Tetragonal TaPd2Cu from first principles

TaPd2Cu was derived from HfPd2Cu (I4/mmm) by replacing Hf by Ta.

Method
The geometry is from r2SCAN (500 eV cutoff) under symmetry constraints. Values from the hybrid HSE06 follow a separate relaxation.

Computing times, on virtual CPUs of a shared AMD EPYC server
Method | k-points | One run
r2SCAN | 13×13×13 | 60 s on 1 CPU
r2SCAN+SOC | 13×13×13 | 1.7 min on 1 CPU
HSE06 | 11×11×11 | 39 s on 8 CPUs
HISS+SOC | 11×11×11 | 2 min on 16 CPUs
One run is the wall time to compute the 4-atom cell from scratch, at fixed geometry with those k-points, plus any analysis of its bands, orbitals and charges, which differs between methods.

The plasma energy is the unscreened one, from the bands' slopes on the Fermi surface, which was sampled on a fine grid of its own, and not on the k-mesh. It is not the plasmon's energy, which is shifted by transitions between bands. Among metals that have been measured, Drude fits to optical data mostly come within 10% of such values for simple and noble metals. They are up to about 40% lower for transition metals and their compounds, and lower still for strongly correlated ones. The mean over directions is a root mean square. Spin-orbit coupling can matter with Ta: in tests on metals with 5d elements, it lowered the plasma energy by 5% typically and 17% at most. The resistivity is only the part that phonons cause in a perfect, ordered crystal, by the Boltzmann equation with harmonic phonons and no thermal expansion. In tests, half of 74 compounds measured 1.1 to 2 times r2SCAN's value, or 1.2 to 2.1 times PBEsol's, in part from their defects. A quarter measured more, carbides often several times as much, and a few about a third less than was computed. Spin-orbit coupling is left out, and can matter with Ta: in tests with Ta, W, Re, Ir and Pt, leaving it out put the resistivity 4 to 36% low. The mean over directions is the inverse of the mean conductivity, and is near a polycrystal's value. HSE06 tends to make a metal's bands too wide and its moments too large, so a GGA is often nearer to measurement.

Structure
{"space_group": "I4/mmm (No. 139)", "abc_angstrom": [3.866, 3.866, 7.768], "angles": [90, 90, 90], "sites": [["Cu", "2b", 0, 0, 0.5], ["Pd", "4d", 0, 0.5, 0.25], ["Ta", "2a", 0, 0, 0]]}

Properties
Property | Method and value
Formation energy (eV/atom) | r2SCAN gives −0.319, HSE06 gives −0.409
Volume per atom (Å³) | r2SCAN gives 14.51, HSE06 gives 14.53
Resistivity from phonons at 300 K (mean over directions), in μΩ cm | r2SCAN gives 33.6
Drude plasma energy (mean over directions), in eV | r2SCAN gives 2.91

It has no band gap in r2SCAN. It has none in HSE06 or HISS+SOC either.

Stability
At 0 K, r2SCAN finds no imaginary vibration in a supercell of 500 atoms.